Crystal record: Mn2CuMoO6 (R3)

This crystal was built from Mn2FeMoO6 (R3) by replacing Fe by Cu.

How was it computed?
Structure relaxed by PBEsol in our DFT code. Relaxed separately: the machine-learned potential MACE-MPA-0 and r2SCAN (our DFT code).

Computing times, on virtual CPUs of a shared AMD EPYC server
Method | k-points | One run
PBEsol (our DFT code) | 8×8×8 | 1.8 min on 1 CPU
r2SCAN (our DFT code) | 8×8×8 | 1.8 min on 1 CPU
r2SCAN-L (VASP) | 8×8×8 | not given
HSE06 (VASP) | 5×5×5 | not given
MACE-MPA-0 | n/a | under 1 s on 1 CPU
One run is the wall time to compute the 10-atom cell from scratch, at fixed geometry with those k-points, plus any analysis of its bands, orbitals and charges, which differs between methods.

PBEsol often misses the gap of magnetic compounds like this one. The formation energy's elemental references include antiferromagnetic fcc Mn. Bulk Mn2CuMoO6 was computed with parallel spins. At its relaxed geometry under PBEsol, the lower of two antiparallel starts ends within 15 meV per magnetic atom, so the true order is left open.

Where are the atoms?
The crystal is trigonal (R3). Its primitive cell in extended XYZ format, in Å:
10
Lattice="2.4926 1.4391 4.7078 -2.4926 1.4391 4.7078 0 -2.8782 4.7078" pbc="T T T"
O 0.792 -1.352 5.538
O -1.567 -0.01 5.538
O 0.775 1.362 5.538
O -0.658 1.476 7.755
O 1.607 -0.168 7.755
O -0.949 -1.308 7.755
Mn 0 0 13.92
Mn 0 0 6.758
Cu 0 0 3.839
Mo 0 0 11.145

What is known of its stability?
At 0 K, PBEsol finds it unstable, with imaginary vibration at the zone centre (down to 36i cm⁻¹).

What does the calculation predict?
Formation energy (eV/atom): PBEsol gives −1.511
Spin moment per atom (μB): PBEsol gives 0.70, r2SCAN gives 0.90
Volume per atom (Å³): PBEsol gives 10.13, MACE-MPA-0 gives 12.30
Bulk modulus (GPa): MACE-MPA-0 gives 81

It has no band gap in PBEsol, and the states at the Fermi level are mainly Mn d and Mo d. The hybrid HSE06 in our DFT code has no result, as its electronic state failed the program's own checks. The hybrid HSEsol in our DFT code has no result, as its electronic state failed the program's own checks.